Relaxed structures: Mn3Pt5

Biaxial strain was applied to Mn3Pt5 in the (001) plane. Positive strain is tensile. Indices refer to the conventional cell of the ordered crystal (P2/m). On the cubic axes of the simpler crystal in which Mn and Pt aren't told apart, (001) is of the type {110}. The atoms and the rest of the lattice relaxed, so that the only stress is the imposed one.

Mn3Pt5 (P2/m), -1% biaxial strain in the (001) plane, spin-polarized, relaxed in PBEsol:
{"group": "P2/m", "cell": {"a": 5.371, "b": 3.819, "c": 5.481, "beta": 91.0}, "sites": [["Mn", "1a", 0, 0, 0], ["Mn", "2n", 0.2547, 0.5, 0.7479], ["Pt", "1c", 0, 0, 0.5], ["Pt", "1d", 0.5, 0, 0], ["Pt", "1g", 0.5, 0, 0.5], ["Pt", "2n", 0.2362, 0.5, 0.2373]]}

Mn3Pt5 (P2/m), -0.5% biaxial strain in the (001) plane, spin-polarized, relaxed in PBEsol:
{"group": "P2/m", "cell": {"a": 5.398, "b": 3.838, "c": 5.458, "beta": 90.99}, "sites": [["Mn", "1a", 0, 0, 0], ["Mn", "2n", 0.2548, 0.5, 0.7473], ["Pt", "1c", 0, 0, 0.5], ["Pt", "1d", 0.5, 0, 0], ["Pt", "1g", 0.5, 0, 0.5], ["Pt", "2n", 0.2362, 0.5, 0.2374]]}

Mn3Pt5 (P2/m), +0.5% biaxial strain in the (001) plane, spin-polarized, relaxed in PBEsol:
{"group": "P2/m", "cell": {"a": 5.417, "b": 3.877, "c": 5.45, "beta": 90.96}, "sites": [["Mn", "1a", 0, 0, 0], ["Mn", "2n", 0.2538, 0.5, 0.745], ["Pt", "1c", 0, 0, 0.5], ["Pt", "1d", 0.5, 0, 0], ["Pt", "1g", 0.5, 0, 0.5], ["Pt", "2n", 0.2376, 0.5, 0.2363]]}

Mn3Pt5 (P2/m), +1% biaxial strain in the (001) plane, spin-polarized, relaxed in PBEsol:
{"group": "P2/m", "cell": {"a": 5.399, "b": 3.896, "c": 5.477, "beta": 90.94}, "sites": [["Mn", "1a", 0, 0, 0], ["Mn", "2n", 0.2543, 0.5, 0.7448], ["Pt", "1c", 0, 0, 0.5], ["Pt", "1d", 0.5, 0, 0], ["Pt", "1g", 0.5, 0, 0.5], ["Pt", "2n", 0.2377, 0.5, 0.2363]]}

Mn3Pt5 (P2/m), +1% biaxial strain in the (001) plane, other dimensions held, spin-polarized, relaxed in PBEsol:
{"group": "P2/m", "cell": {"a": 5.437, "b": 3.896, "c": 5.48, "beta": 91.0}, "sites": [["Mn", "1a", 0, 0, 0], ["Mn", "2n", 0.2543, 0.5, 0.7444], ["Pt", "1c", 0, 0, 0.5], ["Pt", "1d", 0.5, 0, 0], ["Pt", "1g", 0.5, 0, 0.5], ["Pt", "2n", 0.2376, 0.5, 0.2362]]}
